Crystal record: ReNb2WSe8 (P-6m2)

ReNb2WSe8 was modelled from TaNb2WS8 (P-6m2; itself made from WS2 by substitution) by replacing S by Se, then replacing Ta by Re.

Method
VASP relaxed the cell in r2SCAN+rVV10, with PBE PAW potentials (Se, Nb_sv, W_sv, Re), a 450 eV cutoff, Gaussian smearing of 0.1 eV. That geometry also served for the hybrid HSE06 (VASP). A copy was also relaxed with rev-vdW-DF2 (VASP).

Computing times, on virtual CPUs of a shared Intel Xeon server
Method | k-points | One run
r2SCAN+rVV10 (VASP) | 11×11×1 | not given
rev-vdW-DF2 (VASP) | 11×11×1 | not given
mBEEF (VASP) | 11×11×1 | not given
HSE06 (VASP) | 10×10×1 | not given
PBEsol+DMFT (w2dynamics) | 12×12×2 | 17 min on 8 CPUs
One run is the wall time to compute the 12-atom cell from scratch, at fixed geometry with those k-points, plus any analysis of its bands, orbitals and charges, which differs between methods. HSE06 (VASP) takes its exact exchange from every second k-point along each axis. DMFT's k-points and times are for primitive cells, which can have fewer atoms, and one run covers its bands and all the iterations of its loop.

A machine-learned potential finds that this structure, once disturbed, distorts and gains at least 18 meV per atom. HSE06 tends to make a metal's bands too wide and its moments too large, so a GGA is often nearer to measurement. The density of states is a broadened average over interpolated bands, and can be 20% or more from the value at the Fermi level itself. The k-mesh alone can make changes of about 3% in the density of states, so its trend here is hardly resolved.

Properties
Method | Formation energy (eV/atom) | Volume per atom (Å³) | Density of states within 0.4 eV of E_F (states/eV per atom)
r2SCAN+rVV10 | −0.684 | 21.37 | 0.53
HSE06 | n/a | n/a | 0.37
rev-vdW-DF2 | −0.602 | 21.07 | 0.57

It has no band gap in r2SCAN+rVV10, and the states at the Fermi level are mainly Nb d and Re d. It has none in HSE06 either. The tight-binding model GFN1-xTB disagrees on the volume per atom, giving 18.09 Å³. Dynamical mean-field theory (PBEsol+DMFT in w2dynamics; U = 3 eV and J = 0.48 eV on Nb d; a static U of 3 eV on Se p) describes the paramagnet at 600 K. Such results depend on U and J, and some true Mott insulators stay metals. The paramagnet is a Fermi liquid. It has a mass enhancement of 1.1 and no large unscreened d moment.

Structure
The crystal is hexagonal (P-6m2). Its primitive cell in extended XYZ format, in Å:
12
Lattice="3.4027 0 0 -1.7014 2.9469 0 0 0 25.5739" pbc="T T T"
Se 0 1.965 24.003
Se 1.701 0.982 17.595
Se 0 1.965 1.571
Se 1.701 0.982 20.961
Se 0 1.965 11.154
Se 1.701 0.982 4.613
Se 0 1.965 14.42
Se 1.701 0.982 7.979
Nb 0 1.965 19.272
Nb 0 1.965 6.302
Re 1.701 0.982 0
W 1.701 0.982 12.787